Relaxed structures: Na3Sr3Sb2Bi

In Na3Sr3Sb2Bi, every Sr atom was replaced by Ca, Ba or Eu. Each began in the structure of Na3Sr3Sb2Bi, and the atoms and the lattice relaxed within its symmetry.

Na3Sr3Sb2Bi (P-62m), relaxed in LDA (GPAW):
{"group": "P-62m", "cell": {"a": 8.083, "c": 4.793}, "sites": [["Bi", "1b", 0, 0, 0.5], ["Na", "3f", 0, 0.244, 0], ["Sb", "2c", "1/3", "2/3", 0], ["Sr", "3g", 0, 0.5773, 0.5]]}

Na3Sr3Sb2Bi (P-62m), relaxed in r2SCAN (GPAW):
{"group": "P-62m", "cell": {"a": 8.296, "c": 4.897}, "sites": [["Bi", "1b", 0, 0, 0.5], ["Na", "3f", 0, 0.2439, 0], ["Sb", "2c", "1/3", "2/3", 0], ["Sr", "3g", 0, 0.5788, 0.5]]}

Na3Sr3Sb2Bi (P-62m), relaxed in SCAN+rVV10 (VASP):
{"group": "P-62m", "cell": {"a": 8.251, "c": 4.867}, "sites": [["Bi", "1b", 0, 0, 0.5], ["Na", "3f", 0, 0.2452, 0], ["Sb", "2c", "1/3", "2/3", 0], ["Sr", "3g", 0, 0.5794, 0.5]]}

Na3Sr3Sb2Bi (P-62m), relaxed in revM06 (VASP):
{"group": "P-62m", "cell": {"a": 8.241, "c": 4.868}, "sites": [["Bi", "1b", 0, 0, 0.5], ["Na", "3f", 0, 0.2431, 0], ["Sb", "2c", "1/3", "2/3", 0], ["Sr", "3g", 0, 0.5774, 0.5]]}

Na3Sr3Sb2Bi (P-62m), relaxed in optB88-vdW (SIESTA):
{"group": "P-62m", "cell": {"a": 8.269, "c": 4.887}, "sites": [["Bi", "1b", 0, 0, 0.5], ["Na", "3f", 0, 0.2435, 0], ["Sb", "2c", "1/3", "2/3", 0], ["Sr", "3g", 0, 0.5785, 0.5]]}

Na3Ca3Sb2Bi (P-62m), relaxed in SCAN+rVV10 (VASP):
{"group": "P-62m", "cell": {"a": 8.008, "c": 4.698}, "sites": [["Bi", "1b", 0, 0, 0.5], ["Ca", "3g", 0, 0.5807, 0.5], ["Na", "3f", 0, 0.2456, 0], ["Sb", "2c", "1/3", "2/3", 0]]}

Na3Ba3Sb2Bi (P-62m), relaxed in LDA (GPAW):
{"group": "P-62m", "cell": {"a": 8.345, "c": 4.982}, "sites": [["Ba", "3g", 0, 0.5789, 0.5], ["Bi", "1b", 0, 0, 0.5], ["Na", "3f", 0, 0.2442, 0], ["Sb", "2c", "1/3", "2/3", 0]]}

Na3Ba3Sb2Bi (P-62m), relaxed in r2SCAN (GPAW):
{"group": "P-62m", "cell": {"a": 8.587, "c": 5.099}, "sites": [["Ba", "3g", 0, 0.5796, 0.5], ["Bi", "1b", 0, 0, 0.5], ["Na", "3f", 0, 0.2438, 0], ["Sb", "2c", "1/3", "2/3", 0]]}

Na3Ba3Sb2Bi (P-62m), relaxed in SCAN+rVV10 (VASP):
{"group": "P-62m", "cell": {"a": 8.508, "c": 5.071}, "sites": [["Ba", "3g", 0, 0.5783, 0.5], ["Bi", "1b", 0, 0, 0.5], ["Na", "3f", 0, 0.2421, 0], ["Sb", "2c", "1/3", "2/3", 0]]}

Na3Ba3Sb2Bi (P-62m), relaxed in optB88-vdW (SIESTA):
{"group": "P-62m", "cell": {"a": 8.545, "c": 5.07}, "sites": [["Ba", "3g", 0, 0.5791, 0.5], ["Bi", "1b", 0, 0, 0.5], ["Na", "3f", 0, 0.243, 0], ["Sb", "2c", "1/3", "2/3", 0]]}

Na3Eu3Sb2Bi (P-62m), spin-polarized, relaxed in revM06 (VASP):
{"group": "P-62m", "cell": {"a": 8.148, "c": 4.832}, "sites": [["Bi", "1b", 0, 0, 0.5], ["Eu", "3g", 0, 0.5771, 0.5], ["Na", "3f", 0, 0.2439, 0], ["Sb", "2c", "1/3", "2/3", 0]]}

Na3Eu3Sb2Bi (P-62m), spin-polarized, relaxed in HSE06 (VASP):
{"group": "P-62m", "cell": {"a": 8.211, "c": 4.845}, "sites": [["Bi", "1b", 0, 0, 0.5], ["Eu", "3g", 0, 0.5788, 0.5], ["Na", "3f", 0, 0.2445, 0], ["Sb", "2c", "1/3", "2/3", 0]]}

Na3Ca3Sb2Bi (P-62m), held on the lattice of Na3Sr3Sb2Bi, relaxed in PBEsol (VASP):
{"group": "P-62m", "cell": {"a": 8.216, "c": 4.86}, "sites": [["Bi", "1b", 0, 0, 0.5], ["Ca", "3g", 0, 0.5825, 0.5], ["Na", "3f", 0, 0.2462, 0], ["Sb", "2c", "1/3", "2/3", 0]]}

Na3Ca3Sb2Bi (P-62m), held on the lattice of Na3Sr3Sb2Bi, relaxed in SCAN+rVV10 (VASP):
{"group": "P-62m", "cell": {"a": 8.25, "c": 4.868}, "sites": [["Bi", "1b", 0, 0, 0.5], ["Ca", "3g", 0, 0.5832, 0.5], ["Na", "3f", 0, 0.2459, 0], ["Sb", "2c", "1/3", "2/3", 0]]}

Na3Ca3Sb2Bi (P-62m), held on the lattice of Na3Sr3Sb2Bi, relaxed in HSE06 (VASP):
{"group": "P-62m", "cell": {"a": 8.301, "c": 4.89}, "sites": [["Bi", "1b", 0, 0, 0.5], ["Ca", "3g", 0, 0.5838, 0.5], ["Na", "3f", 0, 0.2459, 0], ["Sb", "2c", "1/3", "2/3", 0]]}
